AuCu2Sn3 (P63/mmc)

The starting structure is that of SnCu (P6_3/mmc), with 1/3 of the Cu replaced by Au in one ordered arrangement.

The geometry is from r2SCAN (VASP, 500 eV cutoff) under symmetry constraints. Single-point runs followed with the hybrid HSE06 (VASP). Values from PBEsol (VASP) and the machine-learned potential SevenNet-0 follow a separate relaxation.

Computing times, on virtual CPUs of a shared AMD EPYC server
Method | k-points | One run
r2SCAN (VASP) | 8×8×2 | not given
r2SCAN (GPAW) | 8×8×2 | 7.2 min on 8 CPUs
PBEsol (VASP) | 8×8×2 | not given
MS2 (VASP) | 8×8×2 | not given
MS1 (VASP) | 8×8×2 | not given
HSE06 (VASP) | 8×8×2 | not given
sX-LDA (VASP) | 8×8×2 | not given
SevenNet-0 | n/a | under 1 s on 1 CPU
One run is the wall time to compute the 12-atom cell from scratch, at fixed geometry with those k-points, plus any analysis of its bands, orbitals and charges, which differs between methods. HSE06 (VASP) takes its exact exchange from every second k-point along each axis. sX-LDA (VASP) takes its exact exchange from every second k-point along each axis.

HSE06 tends to make a metal's bands too wide and its moments too large, so a GGA is often nearer to measurement. The density of states is a broadened average over interpolated bands, and can be 20% or more from the value at the Fermi level itself.

The crystal is hexagonal (P63/mmc). Its primitive cell in fractional coordinates:
a, b, c = 4.211, 4.211, 15.637 Å; α, β, γ = 90°, 90°, 120°
Cu 0 0 0.8289
Cu 0 0 0.1711
Cu 0 0 0.3289
Cu 0 0 0.6711
Sn 0.3333 0.6667 0.9063
Sn 0.6667 0.3333 0.0937
Sn 0.3333 0.6667 0.25
Sn 0.6667 0.3333 0.4063
Sn 0.3333 0.6667 0.5937
Sn 0.6667 0.3333 0.75
Au 0 0 0
Au 0 0 0.5

Formation energy (eV/atom): r2SCAN gives −0.057, PBEsol gives −0.132, SevenNet-0 gives −0.096
Volume per atom (Å³): r2SCAN gives 20.01, PBEsol gives 19.64, SevenNet-0 gives 20.65
Bulk modulus (GPa): SevenNet-0 gives 77
Density of states within 0.4 eV of E_F (states/eV per atom): r2SCAN gives 0.31, HSE06 gives 0.26, PBEsol gives 0.33

It has no band gap in r2SCAN. It has none in HSE06 or sX-LDA either.

At 0 K, SevenNet-0 finds no imaginary vibration in a supercell of 48 atoms.